Relaxed structures: Sr3V2O8

In Sr3V2O8, every V atom was replaced by Sb or Bi. Each began in the structure of Sr3V2O8, and the atoms and the lattice relaxed within its symmetry.

Sr3V2O8 (R-3m), relaxed in LDA (VASP):
{"group": "R-3m", "cell": {"a": 5.494, "c": 19.905}, "sites": [["O", "6c", 0, 0, 0.3213], ["O", "18h", 0.0033, 0.5016, 0.7688], ["Sr", "3a", 0, 0, 0], ["Sr", "6c", 0, 0, 0.202], ["V", "6c", 0, 0, 0.4062]]}

Sr3V2O8 (R-3m), relaxed in MS-B86bl (VASP):
{"group": "R-3m", "cell": {"a": 5.72, "c": 20.328}, "sites": [["O", "6c", 0, 0, 0.3222], ["O", "18h", 0.0037, 0.5018, 0.2322], ["Sr", "3a", 0, 0, 0], ["Sr", "6c", 0, 0, 0.2021], ["V", "6c", 0, 0, 0.4061]]}

Sr3V2O8 (R-3m), relaxed in HISS+SOC (our DFT code):
{"group": "R-3m", "cell": {"a": 5.604, "c": 19.933}, "sites": [["O", "6c", 0, 0, 0.3223], ["O", "18h", 0.0048, 0.5024, 0.2324], ["Sr", "3a", 0, 0, 0], ["Sr", "6c", 0, 0, 0.2014], ["V", "6c", 0, 0, 0.4059]]}

Sr3V2O8 (R-3m), relaxed in vdW-DF2 (SIESTA):
{"group": "R-3m", "cell": {"a": 5.777, "c": 20.551}, "sites": [["O", "6c", 0, 0, 0.3217], ["O", "18h", 0.0023, 0.5012, 0.2322], ["Sr", "3a", 0, 0, 0], ["Sr", "6c", 0, 0, 0.2021], ["V", "6c", 0, 0, 0.406]]}

Sr3Sb2O8 (R-3m), unstable to distortion according to a learned potential, relaxed in PBEsol (our DFT code):
{"group": "R-3m", "cell": {"a": 5.908, "c": 20.102}, "sites": [["O", "6c", 0, 0, 0.312], ["O", "18h", 0.0159, 0.5079, 0.7681], ["Sb", "6c", 0, 0, 0.4049], ["Sr", "3a", 0, 0, 0], ["Sr", "6c", 0, 0, 0.1961]]}

Sr3Sb2O8 (R-3m), unstable to distortion according to a learned potential, relaxed in HISS+SOC (our DFT code):
{"group": "R-3m", "cell": {"a": 5.928, "c": 19.978}, "sites": [["O", "6c", 0, 0, 0.3122], ["O", "18h", 0.0083, 0.5041, 0.7674], ["Sb", "6c", 0, 0, 0.4041], ["Sr", "3a", 0, 0, 0], ["Sr", "6c", 0, 0, 0.1948]]}

Sr3Sb2O8 (R-3m), unstable to distortion according to a learned potential, relaxed in vdW-DF2 (SIESTA):
{"group": "R-3m", "cell": {"a": 6.119, "c": 20.744}, "sites": [["O", "6c", 0, 0, 0.3116], ["O", "18h", 0.0171, 0.5085, 0.7678], ["Sb", "6c", 0, 0, 0.4046], ["Sr", "3a", 0, 0, 0], ["Sr", "6c", 0, 0, 0.1965]]}

Sr3Bi2O8 (R-3m), unstable to distortion according to a learned potential, relaxed in r2SCAN (our DFT code):
{"group": "R-3m", "cell": {"a": 6.104, "c": 20.405}, "sites": [["Bi", "6c", 0, 0, 0.405], ["O", "6c", 0, 0, 0.3086], ["O", "18h", 0.0253, 0.5127, 0.7682], ["Sr", "3a", 0, 0, 0], ["Sr", "6c", 0, 0, 0.1944]]}

Sr3Bi2O8 (R-3m), unstable to distortion according to a learned potential, relaxed in LDA (VASP):
{"group": "R-3m", "cell": {"a": 5.989, "c": 20.234}, "sites": [["Bi", "6c", 0, 0, 0.4054], ["O", "6c", 0, 0, 0.3082], ["O", "18h", 0.0316, 0.5158, 0.7687], ["Sr", "3a", 0, 0, 0], ["Sr", "6c", 0, 0, 0.195]]}

Sr3Bi2O8 (R-3m), unstable to distortion according to a learned potential, relaxed in MS-B86bl (VASP):
{"group": "R-3m", "cell": {"a": 6.228, "c": 20.601}, "sites": [["Bi", "6c", 0, 0, 0.4051], ["O", "6c", 0, 0, 0.3086], ["O", "18h", 0.0239, 0.512, 0.7679], ["Sr", "3a", 0, 0, 0], ["Sr", "6c", 0, 0, 0.1946]]}

Sr3Bi2O8 (R-3m), unstable to distortion according to a learned potential, relaxed in r2SCAN+D3(BJ)-ATM (our DFT code):
{"group": "R-3m", "cell": {"a": 6.074, "c": 20.393}, "sites": [["Bi", "6c", 0, 0, 0.4051], ["O", "6c", 0, 0, 0.3086], ["O", "18h", 0.0263, 0.5132, 0.7684], ["Sr", "3a", 0, 0, 0], ["Sr", "6c", 0, 0, 0.1947]]}

Sr3Bi2O8 (R-3m), unstable to distortion according to a learned potential, relaxed in HISS+SOC (our DFT code):
{"group": "R-3m", "cell": {"a": 6.098, "c": 20.125}, "sites": [["Bi", "6c", 0, 0, 0.4042], ["O", "6c", 0, 0, 0.3082], ["O", "18h", 0.0189, 0.5095, 0.7675], ["Sr", "3a", 0, 0, 0], ["Sr", "6c", 0, 0, 0.1928]]}

Sr3Bi2O8 (R-3m), unstable to distortion according to a learned potential, relaxed in vdW-DF2 (SIESTA):
{"group": "R-3m", "cell": {"a": 6.316, "c": 21.013}, "sites": [["Bi", "6c", 0, 0, 0.405], ["O", "6c", 0, 0, 0.3073], ["O", "18h", 0.0314, 0.5157, 0.7681], ["Sr", "3a", 0, 0, 0], ["Sr", "6c", 0, 0, 0.1947]]}

Sr3Bi2O8 (R-3m), held on the lattice of Sr3V2O8, relaxed in r2SCAN (our DFT code):
{"group": "R-3m", "cell": {"a": 5.609, "c": 20.121}, "sites": [["Bi", "6c", 0, 0, 0.4056], ["O", "6c", 0, 0, 0.3092], ["O", "18h", 0.0411, 0.5206, 0.7708], ["Sr", "3a", 0, 0, 0], ["Sr", "6c", 0, 0, 0.1986]]}

Sr3Bi2O8 (R-3m), held on the lattice of Sr3V2O8, relaxed in HISS+SOC (our DFT code):
{"group": "R-3m", "cell": {"a": 5.604, "c": 19.933}, "sites": [["Bi", "6c", 0, 0, 0.405], ["O", "6c", 0, 0, 0.3093], ["O", "18h", 0.0357, 0.5178, 0.7702], ["Sr", "3a", 0, 0, 0], ["Sr", "6c", 0, 0, 0.1974]]}

Sr3Bi2O8 (R-3m), held on the lattice of Sr3V2O8, relaxed in vdW-DF2 (SIESTA):
{"group": "R-3m", "cell": {"a": 5.778, "c": 20.55}, "sites": [["Bi", "6c", 0, 0, 0.4064], ["O", "6c", 0, 0, 0.3087], ["O", "18h", 0.0468, 0.5234, 0.7708], ["Sr", "3a", 0, 0, 0], ["Sr", "6c", 0, 0, 0.1992]]}
